Relaxed structures: Na2LiGaAs2

Films of Na2LiGaAs2 with (110) faces were cut to different thicknesses. Each has the bulk's composition, and bare surfaces. The in-plane lattice was held at the bulk's, and all atoms relaxed.

Na2LiGaAs2 (Cmce), relaxed in PBE (GPAW):
{"group": "Cmce", "cell": {"a": 12.19, "b": 14.192, "c": 5.915}, "sites": [["As", "8e", 0.25, 0.1074, 0.25], ["As", "8f", 0, 0.1069, 0.7194], ["Ga", "8d", 0.1312, 0, 0.5], ["Li", "8d", 0.1195, 0, 0], ["Na", "8e", 0.25, 0.1778, 0.75], ["Na", "8f", 0, 0.1759, 0.2217]]}

The (110) surface of Na2LiGaAs2 (Cmce), 4.6 Å film, relaxed in PBE (GPAW):
12
Lattice="5.9151 0 0 0 9.3541 0 0 0 16.253" pbc="T T F"
Na 1.914 3.051 6.385
As 4.662 4.361 6.946
As 4.248 8.606 6.995
Li 2.857 6.427 7.139
Ga 5.501 6.635 7.426
Na 1.31 9.117 7.682
Na 4.605 1.648 8.571
Ga 0.414 4.13 8.827
Li 3.058 4.339 9.114
As 1.667 2.159 9.258
As 1.253 6.405 9.307
Na 4.001 7.714 9.868

The (110) surface of Na2LiGaAs2 (Cmce), 9.2 Å film, relaxed in PBE (GPAW):
24
Lattice="5.9151 0 0 0 9.3541 0 0 0 20.8765" pbc="T T F"
Na 1.637 3.527 6.672
As 4.415 8.539 6.799
As 4.68 4.245 7.099
Li 3.012 6.407 7.053
Ga 5.598 6.544 7.306
Na 1.441 9.124 7.351
Na 4.499 1.443 8.644
As 1.392 6.433 9.116
Li 3.039 4.404 9.258
As 1.531 2.196 9.41
Ga 0.021 4.29 9.374
Na 4.226 7.37 9.881
Na 1.269 8.779 10.995
Ga 2.979 2.504 11.502
As 4.489 4.598 11.467
Li 0.082 2.39 11.619
As 4.349 0.362 11.761
Na 1.542 5.351 12.232
Na 4.398 7.025 13.525
Ga 2.64 0.251 13.571
Li 0.054 0.387 13.824
As 1.722 2.549 13.778
As 1.458 7.609 14.077
Na 4.594 3.267 14.204

The (110) surface of Na2LiGaAs2 (Cmce), 13.9 Å film, relaxed in PBE (GPAW):
36
Lattice="5.9151 0 0 0 9.3541 0 0 0 25.5" pbc="T T F"
Na 1.596 3.505 6.643
As 4.365 8.544 6.803
As 4.643 4.255 7.067
Li 2.958 6.416 7.057
Ga 5.554 6.552 7.302
Na 1.389 9.129 7.397
Na 4.458 1.445 8.642
As 1.34 6.447 9.137
Li 2.993 4.397 9.235
Ga 5.887 4.286 9.342
As 1.484 2.196 9.399
Na 4.199 7.38 9.853
Na 1.3 8.879 11.115
As 4.441 4.544 11.435
Ga 2.961 2.438 11.501
Li 5.91 2.341 11.619
As 4.257 0.267 11.805
Na 1.476 5.297 12.078
Na 4.44 6.881 13.422
As 1.658 2.557 13.695
Li 0.005 0.483 13.881
Ga 2.954 0.385 13.999
As 1.474 7.633 14.065
Na 4.615 3.298 14.385
Na 1.716 4.797 15.647
As 4.431 0.627 16.101
Ga 0.028 7.891 16.158
Li 2.922 7.78 16.265
As 4.575 5.73 16.363
Na 1.457 1.378 16.858
Na 4.526 3.048 18.103
Ga 0.361 5.625 18.198
Li 2.957 5.761 18.443
As 1.272 7.922 18.433
As 1.55 3.633 18.697
Na 4.319 8.673 18.857
